Al6P5As (C222)

Al6P5As was modelled from In6P5As (C222; itself made from InP by substitution) by replacing In by Al.

How was it computed?
We optimised the atoms and lattice with plane-wave PBEsol in Quantum ESPRESSO, keeping the symmetry. We then ran the hybrid HSE06@PBE (GPAW) and revPBE+D3(BJ)+SOC (GPAW) on the result.

Computing times, on virtual CPUs of a shared server
Method | k-points | One run
PBEsol (Quantum ESPRESSO) | 4×4×4 | not given
revPBE+D3(BJ)+SOC (GPAW) | 4×4×4 | 4.2 min on 2 CPUs
HSE06@PBE (GPAW) | 2×2×2 | 72 s on 2 CPUs
One run is the wall time to compute the 12-atom cell from scratch, at fixed geometry with those k-points, plus any analysis of its bands, orbitals and charges, which differs between methods.

The formation energy's elemental references include orthorhombic P.

Where are the atoms?
The crystal is orthorhombic (C222). Its primitive cell in POSCAR format:
Al6P5As
1.0
-6.9555 -5.2206 0
8.6967 0.0004 0
0 0 5.5027
P As Al
5 1 6
Direct
0.8328 0.1672 0.5
0.3318 0.6682 0
0.6682 0.3318 0
0 0 0
0.1672 0.8328 0.5
0.5 0.5 0.5
0.8402 0.6695 0.7558
0.3305 0.1598 0.2442
0.5 0 0.7473
0.6695 0.8402 0.2442
0 0.5 0.2527
0.1598 0.3305 0.7558

What does the calculation predict?
Band gap (eV): PBEsol gives 1.32, HSE06@PBE gives 2.16, revPBE+D3(BJ)+SOC gives 1.47
Formation energy (eV/atom): PBEsol gives −0.553
Volume per atom (Å³): PBEsol gives 20.82
Harmonic-mean electron mass (m_e): PBEsol gives 0.309
Harmonic-mean hole mass (m_e): PBEsol gives 0.32

In PBEsol the gap is indirect; the valence edge is mainly P p and As p.

What is known of its stability?
At 0 K, the machine-learned potential PET-OMAD-S finds no imaginary vibration in a supercell of 24 atoms.